Relaxed structures: CsVAs2O7

Biaxial strain was applied to CsVAs2O7 in the (010) plane. Positive strain is tensile. The atoms and the rest of the lattice relaxed, so that the only stress is the imposed one.

CsVAs2O7 (C2), spin-polarized, relaxed in r2SCAN (VASP):
{"group": "C2", "cell": {"a": 7.59, "b": 8.56, "c": 6.303, "beta": 90.52}, "sites": [["As", "4c", 0.1938, 0.7451, 0.4314], ["Cs", "2a", 0, 0.0576, 0], ["O", "2b", 0, 0.849, 0.5], ["O", "4c", 0.1268, 0.5708, 0.3407], ["O", "4c", 0.1604, 0.2486, 0.3607], ["O", "4c", 0.1973, 0.3624, 0.7375], ["V", "2b", 0, 0.4003, 0.5]]}

CsVAs2O7 (C2), +1.5% biaxial strain in the (010) plane, spin-polarized, relaxed in r2SCAN (VASP):
{"group": "C2", "cell": {"a": 7.704, "b": 8.47, "c": 6.397, "beta": 90.5}, "sites": [["As", "4c", 0.1926, 0.7457, 0.4343], ["Cs", "2a", 0, 0.0621, 0], ["O", "2b", 0, 0.8504, 0.5], ["O", "4c", 0.1252, 0.5701, 0.3439], ["O", "4c", 0.1618, 0.247, 0.3624], ["O", "4c", 0.1976, 0.3624, 0.7322], ["V", "2b", 0, 0.3976, 0.5]]}

CsVAs2O7 (C2), +1.5% biaxial strain in the (010) plane, spin-polarized, relaxed in PBEsol (Quantum ESPRESSO):
{"group": "C2", "cell": {"a": 7.751, "b": 8.423, "c": 6.486, "beta": 93.46}, "sites": [["As", "4c", 0.19, 0.7439, 0.4362], ["Cs", "2a", 0, 0.0703, 0], ["O", "2b", 0, 0.8552, 0.5], ["O", "4c", 0.1146, 0.5664, 0.3434], ["O", "4c", 0.1505, 0.2465, 0.3621], ["O", "4c", 0.2019, 0.3639, 0.7268], ["V", "2b", 0, 0.3937, 0.5]]}

CsVAs2O7 (C2), +3% biaxial strain in the (010) plane, spin-polarized, relaxed in r2SCAN (VASP):
{"group": "C2", "cell": {"a": 7.818, "b": 8.383, "c": 6.492, "beta": 90.5}, "sites": [["As", "4c", 0.1915, 0.7462, 0.4371], ["Cs", "2a", 0, 0.0671, 0], ["O", "2b", 0, 0.8518, 0.5], ["O", "4c", 0.1237, 0.5695, 0.347], ["O", "4c", 0.1631, 0.2453, 0.364], ["O", "4c", 0.1979, 0.3623, 0.7271], ["V", "2b", 0, 0.395, 0.5]]}

CsVAs2O7 (C2), +3% biaxial strain in the (010) plane, spin-polarized, relaxed in PBEsol (Quantum ESPRESSO):
{"group": "C2", "cell": {"a": 7.866, "b": 8.339, "c": 6.582, "beta": 93.46}, "sites": [["As", "4c", 0.1893, 0.7444, 0.4393], ["Cs", "2a", 0, 0.0766, 0], ["O", "2b", 0, 0.8565, 0.5], ["O", "4c", 0.1139, 0.5656, 0.3473], ["O", "4c", 0.1512, 0.2447, 0.3635], ["O", "4c", 0.2015, 0.3635, 0.7216], ["V", "2b", 0, 0.3908, 0.5]]}

CsVAs2O7 (C2), +4.5% biaxial strain in the (010) plane, spin-polarized, relaxed in r2SCAN (VASP):
{"group": "C2", "cell": {"a": 7.932, "b": 8.302, "c": 6.586, "beta": 90.5}, "sites": [["As", "4c", 0.1905, 0.7467, 0.4401], ["Cs", "2a", 0, 0.0733, 0], ["O", "2b", 0, 0.853, 0.5], ["O", "4c", 0.1225, 0.5687, 0.3509], ["O", "4c", 0.1644, 0.2438, 0.3653], ["O", "4c", 0.1981, 0.3618, 0.7221], ["V", "2b", 0, 0.3921, 0.5]]}

CsVAs2O7 (C2), +4.5% biaxial strain in the (010) plane, spin-polarized, relaxed in PBEsol (Quantum ESPRESSO):
{"group": "C2", "cell": {"a": 7.98, "b": 8.258, "c": 6.677, "beta": 93.46}, "sites": [["As", "4c", 0.1887, 0.7449, 0.4423], ["Cs", "2a", 0, 0.0846, 0], ["O", "2b", 0, 0.8575, 0.5], ["O", "4c", 0.1133, 0.5647, 0.3512], ["O", "4c", 0.1517, 0.2429, 0.3651], ["O", "4c", 0.2009, 0.3628, 0.7166], ["V", "2b", 0, 0.3878, 0.5]]}

CsVAs2O7 (C2), +4.5% biaxial strain in the (010) plane, other dimensions held, spin-polarized, relaxed in r2SCAN (VASP):
{"group": "C2", "cell": {"a": 7.932, "b": 8.56, "c": 6.586, "beta": 90.5}, "sites": [["As", "4c", 0.1925, 0.7453, 0.4418], ["Cs", "2a", 0, 0.0751, 0], ["O", "2b", 0, 0.8458, 0.5], ["O", "4c", 0.1297, 0.569, 0.3594], ["O", "4c", 0.1616, 0.2498, 0.3638], ["O", "4c", 0.1992, 0.3581, 0.7224], ["V", "2b", 0, 0.3951, 0.5]]}

CsVAs2O7 (C2), +4.5% biaxial strain in the (010) plane, other dimensions held, spin-polarized, relaxed in PBEsol (Quantum ESPRESSO):
{"group": "C2", "cell": {"a": 7.98, "b": 8.511, "c": 6.677, "beta": 93.46}, "sites": [["As", "4c", 0.1907, 0.7434, 0.4441], ["Cs", "2a", 0, 0.0868, 0], ["O", "2b", 0, 0.8503, 0.5], ["O", "4c", 0.1207, 0.5649, 0.3592], ["O", "4c", 0.1491, 0.2491, 0.3633], ["O", "4c", 0.2016, 0.3591, 0.7166], ["V", "2b", 0, 0.3904, 0.5]]}
